Relaxed structures: BaHfCCl

In BaHfCCl, every C atom was replaced by N, Si or Ge. Each began in the structure of BaHfCCl, and the atoms and the lattice relaxed within its symmetry.

BaHfNCl (R3m), held on the lattice of BaHfCCl, relaxed in PBE (Quantum ESPRESSO):
{"group": "R3m", "cell": {"a": 3.57, "c": 22.714}, "sites": [["Ba", "3a", 0, 0, 0.7691], ["Cl", "3a", 0, 0, 0.9775], ["Hf", "3a", 0, 0, 0.2243], ["N", "3a", 0, 0, 0.5291]]}
